Crystal record: Nb4InB2P (P-6m2)

The starting structure is a calculated one from the Open Quantum Materials Database.

Method
r2SCAN: meta-GGA DFT, gave the structure
HSE06: hybrid DFT, relaxed for itself
PBEsol: plane-wave DFT, relaxed for itself
MACE-MPA-0: machine-learned potential, relaxed for itself

Computing times, on virtual CPUs of a shared AMD EPYC server
Method | k-points | One run
r2SCAN | 14×14×3 | 48 s on 1 CPU
PBEsol | 14×14×3 | 28 s on 1 CPU
r2SCAN+D3(BJ)+SOC | 14×14×3 | 2.3 min on 2 CPUs
HSE06 | 11×11×3 | 34 s on 6 CPUs
MACE-MPA-0 | n/a | under 1 s on 1 CPU
PBEsol+DMFT (w2dynamics) | 16×16×4 | not given
One run is the wall time to compute the 8-atom cell from scratch, at fixed geometry with those k-points, plus any analysis of its bands, orbitals and charges, which differs between methods. DMFT's k-points and times are for primitive cells, which can have fewer atoms, and one run covers its bands and all the iterations of its loop.

The formation energy's elemental references include orthorhombic P. HSE06 tends to make a metal's bands too wide and its moments too large, so a GGA is often nearer to measurement. The density of states is a broadened average over interpolated bands, and can be 20% or more from the value at the Fermi level itself.

Structure
The crystal is hexagonal (P-6m2). Its primitive cell in extended XYZ format, in Å:
8
Lattice="3.3028 0 0 -1.6514 2.8603 0 0 0 13.036" pbc="T T T"
B 1.651 0.953 3.545
B 1.651 0.953 9.491
P 0 1.907 6.518
Nb 0 0 4.829
Nb 0 0 8.207
Nb 0 1.907 2.364
Nb 0 1.907 10.672
In 0 0 0

Properties
Property | Method and value
Formation energy (eV/atom) | r2SCAN gives −0.714, HSE06 gives −0.773, PBEsol gives −0.677, MACE-MPA-0 gives −0.579
Volume per atom (Å³) | r2SCAN gives 15.39, HSE06 gives 15.17, PBEsol gives 15.04, MACE-MPA-0 gives 15.23
Bulk modulus (GPa) | PBEsol gives 179, MACE-MPA-0 gives 176
Density of states at E_F (states/eV per atom) | r2SCAN gives 0.23, HSE06 gives 0.18, PBEsol gives 0.24
Shear modulus (GPa) | PBEsol gives 109, MACE-MPA-0 gives 99
Debye temperature from elasticity (K) | PBEsol gives 513, MACE-MPA-0 gives 490
Highest phonon at Γ (cm⁻¹) | PBEsol gives 640, MACE-MPA-0 gives 491

It has no band gap in r2SCAN, and the states at the Fermi level are mainly Nb d. It has none in HSE06 either. Dynamical mean-field theory (PBEsol+DMFT in w2dynamics; U = 3 eV and J = 0.48 eV on Nb d; a static U of 2 eV on P p) describes the paramagnet at 600 K. Such results depend on U and J, and some true Mott insulators stay metals. The paramagnet is a Fermi liquid. It has a mass enhancement of 1.1 and no large unscreened d moment.

Stability
At 0 K, r2SCAN finds no imaginary vibration in a supercell of 400 atoms.